Relaxed structures: Ag3As

Biaxial strain was applied to Ag3As in the (0001) plane. Positive strain is tensile. The atoms and the rest of the lattice relaxed, so that the only stress is the imposed one.

Ag3As (P63cm), +1.5% biaxial strain in the (0001) plane, relaxed in PBEsol (VASP):
{"group": "P6_3cm", "cell": {"a": 7.874, "c": 8.033}, "sites": [["Ag", "2a", 0, 0, 0.3415], ["Ag", "4b", "1/3", "2/3", 0.1637], ["Ag", "6c", 0, 0.2757, 0.0857], ["Ag", "6c", 0, 0.3758, 0.4269], ["As", "6c", 0, 0.3353, 0.7558]]}

Ag3As (P63cm), +3% biaxial strain in the (0001) plane, relaxed in PBEsol (VASP):
{"group": "P6_3cm", "cell": {"a": 7.99, "c": 7.929}, "sites": [["Ag", "2a", 0, 0, 0.3391], ["Ag", "4b", "1/3", "2/3", 0.1706], ["Ag", "6c", 0, 0.2762, 0.0847], ["Ag", "6c", 0, 0.3778, 0.4258], ["As", "6c", 0, 0.3341, 0.7541]]}

Ag3As (P63cm), +4.5% biaxial strain in the (0001) plane, relaxed in PBEsol (VASP):
{"group": "P6_3cm", "cell": {"a": 8.106, "c": 7.838}, "sites": [["Ag", "2a", 0, 0, 0.3366], ["Ag", "4b", "1/3", "2/3", 0.1773], ["Ag", "6c", 0, 0.2756, 0.0839], ["Ag", "6c", 0, 0.3814, 0.4247], ["As", "6c", 0, 0.3327, 0.7525]]}

Ag3As (P63cm), +4.5% biaxial strain in the (0001) plane, other dimensions held, relaxed in PBEsol (VASP):
{"group": "P6_3cm", "cell": {"a": 8.106, "c": 8.161}, "sites": [["Ag", "2a", 0, 0, 0.3335], ["Ag", "4b", "1/3", "2/3", 0.1818], ["Ag", "6c", 0, 0.2779, 0.0822], ["Ag", "6c", 0, 0.3778, 0.4254], ["As", "6c", 0, 0.3336, 0.7515]]}
